Relaxed structures: InGa2P3

In InGa2P3, every In atom was replaced by Al or Sb. Each began in the structure of InGa2P3, and the atoms and the lattice relaxed within its symmetry.

InGa2P3 (Imm2), relaxed in PBE (CP2K):
{"group": "Imm2", "cell": {"a": 3.998, "b": 12.017, "c": 5.681}, "sites": [["Ga", "4d", 0, 0.3313, 0.0004], ["In", "2a", 0, 0, 0.0009], ["P", "2b", 0, 0.5, 0.2223], ["P", "4d", 0, 0.1753, 0.2629]]}

AlGa2P3 (Imm2), relaxed in PBE (CP2K):
{"group": "Imm2", "cell": {"a": 3.899, "b": 11.697, "c": 5.517}, "sites": [["Al", "2a", 0, 0, 0.0001], ["Ga", "4d", 0, 0.3341, 0.9998], ["P", "2b", 0, 0.5, 0.2523], ["P", "4d", 0, 0.1664, 0.2489]]}

SbGa2P3 (Imm2), relaxed in PBEsol (VASP):
{"group": "Imm2", "cell": {"a": 3.835, "b": 13.91, "c": 4.798}, "sites": [["Ga", "4d", 0, 0.3338, 0.0108], ["P", "2b", 0, 0.5, 0.2008], ["P", "4d", 0, 0.1822, 0.2305], ["Sb", "2a", 0, 0, 0.0666]]}
